CrFeB8 (P2/m)

CrFeB8 was built from FeB4 (Pnnm) by replacing 50% of the Fe by Cr in an ordered pattern.

Structure relaxed by PBEsol in the program Quantum ESPRESSO. Also run on that structure: r2SCAN (GPAW). Relaxed separately: the machine-learned potential PET-OMat-S and PBE (GPAW).

Computing times, on virtual CPUs of a shared server
Method | k-points | One run
PBEsol (Quantum ESPRESSO) | 8×7×11 | not given
PBE (GPAW) | 8×7×11 | 2.8 min on 4 CPUs
r2SCAN (GPAW) | 8×7×11 | 5.2 min on 8 CPUs
PET-OMat-S | n/a | under 1 s on 1 CPU
One run is the wall time to compute the 10-atom cell from scratch, at fixed geometry with those k-points, plus any analysis of its bands, orbitals and charges, which differs between methods.

The density of states is a broadened average over interpolated bands, and can be 20% or more from the value at the Fermi level itself. The properties listed below are for a state with no moment on Cr or Fe.

The crystal is monoclinic (P2/m). Its primitive cell in POSCAR format:
CrFeB8
1.0
0 -4.5732 -0.0119
0 0.0137 5.3426
-2.923 0 0
B Cr Fe
8 1 1
Direct
0.1636 0.869 0.5
0.8364 0.131 0.5
0.6665 0.6302 0
0.3335 0.3698 0
0.7659 0.8133 0.5
0.2341 0.1867 0.5
0.2609 0.6812 0
0.7391 0.3188 0
0.5 0 0
0 0.5 0.5

Property | Method and value
Formation energy (eV/atom) | PBEsol gives −0.292, PET-OMat-S gives −0.236, PBE gives −0.239
Volume per atom (Å³) | PBEsol gives 7.14, PET-OMat-S gives 7.25, PBE gives 7.30
Bulk modulus (GPa) | PET-OMat-S gives 257
Density of states within 0.4 eV of E_F (states/eV per atom) | PBEsol gives 0.25, r2SCAN gives 0.17, PBE gives 0.26

It has no band gap in PBEsol, and the states at the Fermi level are mainly Fe d, B p and Cr d.

At 0 K, PET-OMat-S finds it unstable, with imaginary vibration in a supercell of 80 atoms (down to 95i cm⁻¹). Its PBEsol energy of mixing from FeB4 and CrB4 in the Pnnm structure is −4 meV/atom.